Relaxed structures: YSc4N5

In YSc4N5, one N atom in 15 (site 1 of 3) was replaced by C, O or Si. All runs used one cell of 30 atoms, in which the atoms and the lattice relaxed.

C substituting for N (site 1 of 3) in YSc4N5 (R-3m), 1 in 15, spin-polarized, relaxed in PBEsol (VASP):
30
Lattice="4.8331 -2.7904 0.0001 0.0009 5.5824 -0.0001 -1.6108 0.93 13.2076" pbc="T T T"
C 0.001 3.721 1.448
N 1.612 0.931 1.463
N 3.223 3.721 1.463
Sc 1.632 -0.917 2.762
Sc 0 1.837 2.762
Sc 3.201 1.874 2.762
N 0 0.005 4.053
N 3.218 -0.002 4.053
N 1.616 2.789 4.052
Sc 3.222 -1.86 5.331
Sc 1.611 0.931 5.331
Sc 0 3.722 5.323
N 0 1.862 6.61
N 3.224 1.861 6.61
N 1.611 4.651 6.61
Sc 3.223 0.001 7.892
Sc 1.612 2.792 7.892
Sc 0.001 5.582 7.892
N 1.613 0.931 9.168
N 0 3.722 9.168
N 3.223 3.721 9.168
Sc 1.611 -0.93 10.454
Sc 0.001 1.86 10.454
Sc 3.223 1.861 10.457
N 0.001 0 11.726
N 3.223 -0.001 11.726
N 1.611 2.792 11.727
Y 3.223 -1.839 13.191
Y 1.593 0.919 13.191
Y 0.019 3.711 13.191

O substituting for N (site 1 of 3) in YSc4N5 (R-3m), 1 in 15, relaxed in PBEsol (VASP):
30
Lattice="4.8186 -2.782 -0.0006 0.0024 5.5682 0.0003 -1.6074 0.928 13.1295" pbc="T T T"
N 1.608 0.929 1.448
O 0.002 3.712 1.438
N 3.215 3.713 1.448
Sc 1.641 -0.906 2.751
Sc 0 1.815 2.752
Sc 3.178 1.878 2.752
N 3.215 0.002 3.977
N 1.606 2.786 3.978
N 0.002 5.566 3.978
Sc 3.212 -1.854 5.306
Sc 1.606 0.929 5.307
Sc 0.001 3.713 5.287
N 1.608 -0.926 6.555
N 0.001 1.854 6.555
N 3.211 1.859 6.555
Sc 3.214 0.003 7.847
Sc 1.607 2.786 7.848
Sc 0.001 5.567 7.848
N 3.211 -1.854 9.131
N 1.606 0.93 9.131
N 0.001 3.712 9.13
Sc 1.606 -0.927 10.392
Sc 0.001 1.856 10.392
Sc 3.213 1.858 10.397
N 0.001 0.002 11.705
N 3.212 -0.001 11.705
N 1.603 2.787 11.705
Y 3.211 -1.843 13.104
Y 1.596 0.924 13.105
Y 0.01 3.708 13.104

Si substituting for N (site 1 of 3) in YSc4N5 (R-3m), 1 in 15, spin-polarized, relaxed in PBEsol (VASP):
30
Lattice="4.877 -2.8157 -0.0001 -0.0001 5.6312 0 -1.6259 0.9387 13.3901" pbc="T T T"
N 3.251 -1.877 1.501
N 1.625 0.938 1.501
Si 0 3.754 1.516
Sc 1.798 -0.839 2.9
Sc 0.001 1.678 2.9
Sc 3.08 1.976 2.901
N 3.253 0.002 4.176
N 1.623 2.817 4.175
N -0.001 5.629 4.176
Sc 0.001 3.754 5.413
Sc 3.251 -1.876 5.476
Sc 1.625 0.938 5.477
N 1.626 -0.938 6.72
N 0 1.876 6.72
N 3.25 1.878 6.723
Sc 3.255 0.004 7.999
Sc 1.623 2.817 7.999
Sc -0.002 5.626 7.999
N 3.251 -1.876 9.275
N 1.625 0.938 9.275
N 0.001 3.754 9.271
Sc 1.627 -0.938 10.53
Sc 0 1.875 10.53
Sc 3.25 1.878 10.561
N 3.251 0.01 11.825
N 1.634 2.81 11.825
N -0.009 5.626 11.825
Y 3.251 -1.755 13.248
Y 1.52 0.878 13.248
Y 0.105 3.694 13.247
